Relaxed structures: Rb2SrCaAs2

Superlattices of Rb2SrCaAs2 and Rb2SrCaP2 were built with (100) interfaces. Each has n planes of As and then n of P, and n was varied. Each stands free: its atoms and lattice relaxed, so the two kinds of layer share one in-plane lattice. The two pure crystals are given unstrained, in the same structure.

Rb2SrCaAs2 (P-4m2), relaxed in PBEsol (VASP):
{"group": "P-4m2", "cell": {"a": 5.252, "c": 7.896}, "sites": [["As", "2g", 0, 0.5, 0.8099], ["Ca", "1b", 0.5, 0.5, 0], ["Rb", "2g", 0, 0.5, 0.3766], ["Sr", "1a", 0, 0, 0]]}

Rb2SrCaAs2 (P-4m2), relaxed in BEEF-vdW (VASP):
{"group": "P-4m2", "cell": {"a": 5.347, "c": 8.144}, "sites": [["As", "2g", 0, 0.5, 0.8117], ["Ca", "1b", 0.5, 0.5, 0], ["Rb", "2g", 0, 0.5, 0.3776], ["Sr", "1a", 0, 0, 0]]}

Rb2SrCaAs2 (P-4m2), relaxed in SCAN (VASP):
{"group": "P-4m2", "cell": {"a": 5.287, "c": 7.987}, "sites": [["As", "2g", 0, 0.5, 0.8108], ["Ca", "1b", 0.5, 0.5, 0], ["Rb", "2g", 0, 0.5, 0.3768], ["Sr", "1a", 0, 0, 0]]}

Rb2SrCaAs2 (P-4m2), relaxed in HSE06 (VASP):
{"group": "P-4m2", "cell": {"a": 5.309, "c": 7.996}, "sites": [["As", "2g", 0, 0.5, 0.8116], ["Ca", "1b", 0.5, 0.5, 0], ["Rb", "2g", 0, 0.5, 0.3777], ["Sr", "1a", 0, 0, 0]]}

Rb2SrCaAsP (Pmm2), 1 + 1 superlattice, relaxed in PBEsol (VASP):
{"group": "Pmm2", "cell": {"a": 5.194, "b": 5.21, "c": 7.794}, "sites": [["As", "1c", 0.5, 0, 0.8087], ["Ca", "1d", 0.5, 0.5, 0.0046], ["P", "1b", 0, 0.5, 0.1849], ["Rb", "1b", 0, 0.5, 0.6203], ["Rb", "1c", 0.5, 0, 0.3765], ["Sr", "1a", 0, 0, 0.005]]}

Rb2SrCaAsP (Pmm2), 1 + 1 superlattice, relaxed in BEEF-vdW (VASP):
{"group": "Pmm2", "cell": {"a": 5.28, "b": 5.298, "c": 8.025}, "sites": [["As", "1c", 0.5, 0, 0.8104], ["Ca", "1d", 0.5, 0.5, 0.0052], ["P", "1b", 0, 0.5, 0.1824], ["Rb", "1b", 0, 0.5, 0.6189], ["Rb", "1c", 0.5, 0, 0.3776], ["Sr", "1a", 0, 0, 0.0054]]}

Rb2SrCaAsP (Pmm2), 1 + 1 superlattice, relaxed in SCAN (VASP):
{"group": "Pmm2", "cell": {"a": 5.23, "b": 5.245, "c": 7.877}, "sites": [["As", "1c", 0.5, 0, 0.8098], ["Ca", "1d", 0.5, 0.5, 0.0041], ["P", "1b", 0, 0.5, 0.1846], ["Rb", "1b", 0, 0.5, 0.6198], ["Rb", "1c", 0.5, 0, 0.3767], ["Sr", "1a", 0, 0, 0.0049]]}

Rb2SrCaAsP (Pmm2), 1 + 1 superlattice, relaxed in HSE06 (VASP):
{"group": "Pmm2", "cell": {"a": 5.251, "b": 5.265, "c": 7.895}, "sites": [["As", "1c", 0.5, 0, 0.8104], ["Ca", "1d", 0.5, 0.5, 0.0043], ["P", "1b", 0, 0.5, 0.1834], ["Rb", "1b", 0, 0.5, 0.6194], ["Rb", "1c", 0.5, 0, 0.3777], ["Sr", "1a", 0, 0, 0.0048]]}

Rb2SrCaAsP (Pm), 2 + 2 superlattice, relaxed in PBEsol (VASP):
{"group": "Pm", "cell": {"a": 7.789, "b": 5.206, "c": 10.41, "beta": 90.13}, "sites": [["As", "1a", 0.8071, 0, 0.2489], ["As", "1b", 0.1934, 0.5, 0.5007], ["Ca", "1b", 0.0023, 0.5, 0.2463], ["Ca", "1b", 0.9976, 0.5, 0.7538], ["P", "1a", 0.8172, 0, 0.7503], ["P", "1b", 0.1823, 0.5, 0.0001], ["Rb", "1a", 0.3726, 0, 0.2525], ["Rb", "1a", 0.3841, 0, 0.7472], ["Rb", "1b", 0.6156, 0.5, 0.0025], ["Rb", "1b", 0.6278, 0.5, 0.4979], ["Sr", "1a", 0.0023, 0, 0.9972], ["Sr", "1a", 0.9979, 0, 0.5027]]}

Rb2SrCaAsP (Pm), 2 + 2 superlattice, relaxed in HSE06 (VASP):
{"group": "Pm", "cell": {"a": 7.89, "b": 5.262, "c": 10.522, "beta": 90.14}, "sites": [["As", "1a", 0.8086, 0, 0.249], ["As", "1b", 0.1919, 0.5, 0.5007], ["Ca", "1b", 0.002, 0.5, 0.2463], ["Ca", "1b", 0.9978, 0.5, 0.7538], ["P", "1a", 0.8189, 0, 0.7502], ["P", "1b", 0.1806, 0.5, 0.0002], ["Rb", "1a", 0.3735, 0, 0.2528], ["Rb", "1a", 0.3852, 0, 0.7469], ["Rb", "1b", 0.6144, 0.5, 0.0028], ["Rb", "1b", 0.6269, 0.5, 0.4976], ["Sr", "1a", 0.0021, 0, 0.9972], ["Sr", "1a", 0.9981, 0, 0.5027]]}

Rb2SrCaP2 (P-4m2), relaxed in PBEsol (VASP):
{"group": "P-4m2", "cell": {"a": 5.154, "c": 7.688}, "sites": [["Ca", "1b", 0.5, 0.5, 0], ["P", "2g", 0, 0.5, 0.8139], ["Rb", "2g", 0, 0.5, 0.3795], ["Sr", "1a", 0, 0, 0]]}

Rb2SrCaP2 (P-4m2), relaxed in BEEF-vdW (VASP):
{"group": "P-4m2", "cell": {"a": 5.235, "c": 7.895}, "sites": [["Ca", "1b", 0.5, 0.5, 0], ["P", "2g", 0, 0.5, 0.8164], ["Rb", "2g", 0, 0.5, 0.3811], ["Sr", "1a", 0, 0, 0]]}

Rb2SrCaP2 (P-4m2), relaxed in SCAN (VASP):
{"group": "P-4m2", "cell": {"a": 5.2, "c": 7.766}, "sites": [["Ca", "1b", 0.5, 0.5, 0], ["P", "2g", 0, 0.5, 0.8156], ["Rb", "2g", 0, 0.5, 0.3799], ["Sr", "1a", 0, 0, 0]]}

Rb2SrCaP2 (P-4m2), relaxed in HSE06 (VASP):
{"group": "P-4m2", "cell": {"a": 5.211, "c": 7.783}, "sites": [["Ca", "1b", 0.5, 0.5, 0], ["P", "2g", 0, 0.5, 0.8155], ["Rb", "2g", 0, 0.5, 0.3805], ["Sr", "1a", 0, 0, 0]]}
